Relaxed structures: HfSn2SSe5

A uniaxial stress strained a sheet of HfSn2SSe5 along a shortest lattice vector. Positive strain is tensile. The atoms and the rest of the lattice relaxed, so that the only stress is the imposed one.

A sheet of HfSn2SSe5, relaxed in PBE (VASP):
9
Lattice="-1.9032 -9.9619 0 3.8063 0 0 0 0 16.2271" pbc="T T F"
Se 0 -8.893 6.494
Se 1.903 -5.495 6.505
Se 0 -2.289 6.551
Sn 1.903 -9.95 8.118
Sn 0 -6.643 8.084
Hf 1.903 -3.325 8.138
S 1.903 -7.718 9.521
Se 0 -4.41 9.714
Se 1.903 -1.087 9.719

A sheet of HfSn2SSe5, -0.5% uniaxial strain along a shortest lattice vector, relaxed in PBE (VASP):
9
Lattice="-1.8938 -9.9744 0 3.7876 0 0 0 0 16.2271" pbc="T T F"
Se 0 -8.903 6.491
Se 1.894 -5.501 6.503
Se 0 -2.29 6.548
Sn 1.894 -9.962 8.117
Sn 0 -6.652 8.083
Hf 1.894 -3.329 8.139
S 1.894 -7.729 9.523
Se 0 -4.417 9.717
Se 1.894 -1.089 9.721

A sheet of HfSn2SSe5, +0.5% uniaxial strain along a shortest lattice vector, relaxed in PBE (VASP):
9
Lattice="-1.9128 -9.9487 0 3.8256 0 0 0 0 16.2271" pbc="T T F"
Se 0 -8.881 6.497
Se 1.913 -5.489 6.506
Se 0 -2.288 6.554
Sn 1.913 -9.937 8.118
Sn 0 -6.633 8.085
Hf 1.913 -3.321 8.137
S 1.913 -7.708 9.518
Se 0 -4.402 9.711
Se 1.913 -1.085 9.716

A sheet of HfSn2SSe5, +1% uniaxial strain along a shortest lattice vector, relaxed in PBE (VASP):
9
Lattice="-1.9223 -9.9355 0 3.8447 0 0 0 0 16.2271" pbc="T T F"
Se 0 -8.869 6.501
Se 1.922 -5.482 6.507
Se 0 -2.286 6.557
Sn 1.922 -9.924 8.117
Sn 0 -6.623 8.086
Hf 1.922 -3.317 8.136
S 1.922 -7.697 9.516
Se 0 -4.395 9.709
Se 1.922 -1.084 9.714

A sheet of HfSn2SSe5, +1% uniaxial strain along a shortest lattice vector, other dimensions held, relaxed in PBE (VASP):
9
Lattice="-1.9223 -9.9613 0 3.8447 0 0 0 0 16.2271" pbc="T T F"
Se 0 -8.892 6.502
Se 1.922 -5.496 6.51
Se 0 -2.292 6.56
Sn 1.922 -9.949 8.118
Sn 0 -6.641 8.085
Hf 1.922 -3.326 8.136
S 1.922 -7.717 9.514
Se 0 -4.407 9.706
Se 1.922 -1.087 9.712
